Relaxed structures: HfIrCu4

In HfIrCu4, one Hf atom in 4 was replaced by Sc, Nb or Ta. All runs used one cell of 24 atoms, in which the atoms and the lattice relaxed.

HfIrCu4 (F-43m), relaxed in BEEF-vdW (VASP):
{"group": "F-43m", "cell": {"a": 6.893}, "sites": [["Cu", "16e", 0.1246, 0.1246, 0.3754], ["Hf", "4a", 0, 0, 0], ["Ir", "4d", 0.25, 0.25, 0.75]]}

HfIrCu4 (F-43m), relaxed in r2SCAN+SOC (our DFT code):
{"group": "F-43m", "cell": {"a": 6.79}, "sites": [["Cu", "16e", 0.1245, 0.1245, 0.3755], ["Hf", "4a", 0, 0, 0], ["Ir", "4d", 0.25, 0.25, 0.75]]}

Sc substituting for Hf in HfIrCu4 (F-43m), 1 in 4, relaxed in r2SCAN (our DFT code):
{"group": "P-43m", "cell": {"a": 6.796}, "sites": [["Cu", "4e", 0.3752, 0.3752, 0.3752], ["Cu", "12i", 0.1242, 0.1242, 0.375], ["Hf", "3c", 0, 0.5, 0.5], ["Ir", "4e", 0.2539, 0.2539, 0.7461], ["Sc", "1a", 0, 0, 0]]}

Sc substituting for Hf in HfIrCu4 (F-43m), 1 in 4, relaxed in PBEsol (our DFT code):
{"group": "P-43m", "cell": {"a": 6.766}, "sites": [["Cu", "4e", 0.3752, 0.3752, 0.3752], ["Cu", "12i", 0.1241, 0.1241, 0.375], ["Hf", "3c", 0, 0.5, 0.5], ["Ir", "4e", 0.2536, 0.2536, 0.7464], ["Sc", "1a", 0, 0, 0]]}

Sc substituting for Hf in HfIrCu4 (F-43m), 1 in 4, relaxed in BEEF-vdW (VASP):
{"group": "P-43m", "cell": {"a": 6.901}, "sites": [["Cu", "4e", 0.3751, 0.3751, 0.3751], ["Cu", "12i", 0.1243, 0.1243, 0.375], ["Hf", "3c", 0, 0.5, 0.5], ["Ir", "4e", 0.2545, 0.2545, 0.7455], ["Sc", "1a", 0, 0, 0]]}

Sc substituting for Hf in HfIrCu4 (F-43m), 1 in 4, relaxed in r2SCAN+SOC (our DFT code):
{"group": "P-43m", "cell": {"a": 6.795}, "sites": [["Cu", "4e", 0.3752, 0.3752, 0.3752], ["Cu", "12i", 0.1242, 0.1242, 0.3751], ["Hf", "3c", 0, 0.5, 0.5], ["Ir", "4e", 0.2539, 0.2539, 0.7461], ["Sc", "1a", 0, 0, 0]]}

Nb substituting for Hf in HfIrCu4 (F-43m), 1 in 4, relaxed in r2SCAN (our DFT code):
{"group": "P-43m", "cell": {"a": 6.773}, "sites": [["Cu", "4e", 0.3756, 0.3756, 0.3756], ["Cu", "12i", 0.1241, 0.1241, 0.3745], ["Hf", "3c", 0, 0.5, 0.5], ["Ir", "4e", 0.2457, 0.2457, 0.7543], ["Nb", "1a", 0, 0, 0]]}

Nb substituting for Hf in HfIrCu4 (F-43m), 1 in 4, relaxed in PBEsol (our DFT code):
{"group": "P-43m", "cell": {"a": 6.745}, "sites": [["Cu", "4e", 0.3756, 0.3756, 0.3756], ["Cu", "12i", 0.1241, 0.1241, 0.3744], ["Hf", "3c", 0, 0.5, 0.5], ["Ir", "4e", 0.2458, 0.2458, 0.7542], ["Nb", "1a", 0, 0, 0]]}

Nb substituting for Hf in HfIrCu4 (F-43m), 1 in 4, relaxed in BEEF-vdW (VASP):
{"group": "P-43m", "cell": {"a": 6.872}, "sites": [["Cu", "4e", 0.3755, 0.3755, 0.3755], ["Cu", "12i", 0.1242, 0.1242, 0.3744], ["Hf", "3c", 0, 0.5, 0.5], ["Ir", "4e", 0.246, 0.246, 0.754], ["Nb", "1a", 0, 0, 0]]}

Nb substituting for Hf in HfIrCu4 (F-43m), 1 in 4, relaxed in r2SCAN+SOC (our DFT code):
{"group": "P-43m", "cell": {"a": 6.772}, "sites": [["Cu", "4e", 0.3756, 0.3756, 0.3756], ["Cu", "12i", 0.1241, 0.1241, 0.3745], ["Hf", "3c", 0, 0.5, 0.5], ["Ir", "4e", 0.2457, 0.2457, 0.7543], ["Nb", "1a", 0, 0, 0]]}

Ta substituting for Hf in HfIrCu4 (F-43m), 1 in 4, relaxed in r2SCAN (our DFT code):
{"group": "P-43m", "cell": {"a": 6.77}, "sites": [["Cu", "4e", 0.3756, 0.3756, 0.3756], ["Cu", "12i", 0.124, 0.124, 0.3741], ["Hf", "3c", 0, 0.5, 0.5], ["Ir", "4e", 0.2449, 0.2449, 0.7551], ["Ta", "1a", 0, 0, 0]]}

Ta substituting for Hf in HfIrCu4 (F-43m), 1 in 4, relaxed in PBEsol (our DFT code):
{"group": "P-43m", "cell": {"a": 6.743}, "sites": [["Cu", "4e", 0.3756, 0.3756, 0.3756], ["Cu", "12i", 0.124, 0.124, 0.3741], ["Hf", "3c", 0, 0.5, 0.5], ["Ir", "4e", 0.2451, 0.2451, 0.7549], ["Ta", "1a", 0, 0, 0]]}

Ta substituting for Hf in HfIrCu4 (F-43m), 1 in 4, relaxed in BEEF-vdW (VASP):
{"group": "P-43m", "cell": {"a": 6.87}, "sites": [["Cu", "4e", 0.3755, 0.3755, 0.3755], ["Cu", "12i", 0.1241, 0.1241, 0.3741], ["Hf", "3c", 0, 0.5, 0.5], ["Ir", "4e", 0.2449, 0.2449, 0.7551], ["Ta", "1a", 0, 0, 0]]}

Ta substituting for Hf in HfIrCu4 (F-43m), 1 in 4, relaxed in r2SCAN+SOC (our DFT code):
{"group": "P-43m", "cell": {"a": 6.769}, "sites": [["Cu", "4e", 0.3756, 0.3756, 0.3756], ["Cu", "12i", 0.124, 0.124, 0.3741], ["Hf", "3c", 0, 0.5, 0.5], ["Ir", "4e", 0.2448, 0.2448, 0.7552], ["Ta", "1a", 0, 0, 0]]}
